Computed properties of In2SiS2Se (P-1)

The starting structure is a calculated one from the Open Quantum Materials Database.

Our DFT code relaxed the cell in r2SCAN+rVV10, with our DFT code's soft PAW datasets, plane waves to 500 eV, Gaussian smearing of 0.02 eV. That geometry also served for the hybrid HSE06 (VASP). A copy was also relaxed with rVV10 (our DFT code).

Computing times, on virtual CPUs of a shared Intel Xeon server
Method | k-points | One run
r2SCAN+rVV10 (our DFT code) | 4×5×4 | 1.8 min on 2 CPUs
r2SCAN+rVV10 (VASP) | 4×5×4 | not given
rVV10 (our DFT code) | 4×5×4 | 1.8 min on 1 CPU
SCAN (VASP) | 4×5×4 | not given
r2SCAN-L (VASP) | 4×5×4 | not given
HSE06 (VASP) | 3×3×2 | not given
HISS (our DFT code) | 3×3×3 | 96 s on 2 CPUs
One run is the wall time to compute the 12-atom cell from scratch, at fixed geometry with those k-points, plus any analysis of its bands, orbitals and charges, which differs between methods. Semilocal runs correct the energies, forces and stresses of HISS (our DFT code) for a coarse k-mesh, and a single run's time leaves them out.

The formation energy's elemental references include the S8 molecule.

The crystal is triclinic (P-1). Its primitive cell in POSCAR format:
In2SiS2Se
1.0
6.3771 0.3698 0.0239
-1.7825 6.4258 -0.0052
-0.2744 -3.5193 7.4374
Si S Se In
2 4 2 4
Direct
0.4504 0.0743 0.1806
0.5496 0.9257 0.8194
0.1281 0.0224 0.2256
0.8719 0.9776 0.7744
0.5016 0.7535 0.9946
0.4984 0.2465 0.0054
0.3094 0.7525 0.5662
0.6906 0.2475 0.4338
0.0154 0.3763 0.1482
0.9846 0.6237 0.8518
0.2776 0.2456 0.6006
0.7224 0.7544 0.3994

Si has 3 S at 2.09 to 2.18 and 1 Se at 2.23 Å.

Property | r2SCAN+rVV10 | HSE06 | rVV10
Band gap (eV) | 1.41 | 1.72 | 1.23
Formation energy (eV/atom) | −0.575 | n/a | −0.548
Volume per atom (Å³) | 25.81 | n/a | 27.02
Bulk modulus (GPa) | n/a | n/a | 20
Harmonic-mean electron mass (m_e) | n/a | n/a | 0.401
Harmonic-mean hole mass (m_e) | 0.72 | n/a | 0.60

In r2SCAN+rVV10 the gap is indirect; the valence edge is mainly In s and S p.

At 0 K, rVV10 finds no imaginary vibration at the zone centre.